Computed properties of Pd3Ni3CuAu2In3 (P-1)

Pd3Ni3CuAu2In3 was derived from PdNiAuIn (Pmmm) by replacing 33.3% of the Au by Cu in an ordered pattern.

How was it computed?
Our DFT code relaxed the cell in r2SCAN, with our DFT code's soft PAW datasets, plane waves to 500 eV, Gaussian smearing of 0.1 eV. A copy was also relaxed with the hybrid HSE06 (our DFT code) and PBEsol (our DFT code).

Computing times, on virtual CPUs of a shared Intel Xeon server
Method | k-points | One run
r2SCAN (our DFT code) | 6×6×4 | 4.2 min on 2 CPUs
PBEsol (our DFT code) | 6×6×4 | 4.4 min on 2 CPUs
mBEEF (VASP) | 6×6×4 | not given
r2SCAN (our DFT code, second run) | 6×6×4 | 3 min on 2 CPUs
HSE06 (our DFT code) | 6×6×4 | 5.7 min on 12 CPUs
One run is the wall time to compute the 12-atom cell from scratch, at fixed geometry with those k-points, plus any analysis of its bands, orbitals and charges, which differs between methods.

The properties listed below are for a state with no moment on Ni. HSE06 tends to make a metal's bands too wide and its moments too large, so a GGA is often nearer to measurement. The density of states is a broadened average over interpolated bands, and can be 20% or more from the value at the Fermi level itself. A review of the runs doubts the density of states, as the average over energy may be far from the value at the Fermi level itself, and can even change the other way.

Where are the atoms?
The crystal is triclinic (P-1). Its primitive cell in POSCAR format:
Pd3Ni3CuAu2In3
1.0
-3.7524 4.0044 -0.0001
3.7541 0.0016 -4.0255
-3.7485 -4.0007 -4.0189
Ni Pd In Cu Au
3 3 3 1 2
Direct
0.9995 0.9982 0.0064
0.3333 0.6667 0.3333
0.6671 0.3351 0.6602
0.5096 0.5086 0.0098
0.8333 0.1667 0.3333
0.1571 0.8247 0.6568
0.0031 0.5082 0.0058
0.3333 0.1667 0.3333
0.6635 0.8252 0.6608
0.8333 0.6667 0.3333
0.1638 0.3284 0.6721
0.5029 0.005 0.9946

What does the calculation predict?
Method | Formation energy (eV/atom) | Volume per atom (Å³) | Bulk modulus (GPa) | Density of states within 0.4 eV of E_F (states/eV per atom)
r2SCAN | −0.237 | 15.11 | n/a | 0.39
HSE06 | −0.312 | 15.18 | n/a | 0.22
PBEsol | −0.246 | 14.84 | 167 | 0.41

It has no band gap in r2SCAN. It has none in HSE06 either.

What is known of its stability?
At 0 K, r2SCAN finds no imaginary vibration at the zone centre. Its r2SCAN energy of mixing from PdNiAuIn and PdNiCuIn in the Pmmm structure is +8 meV/atom.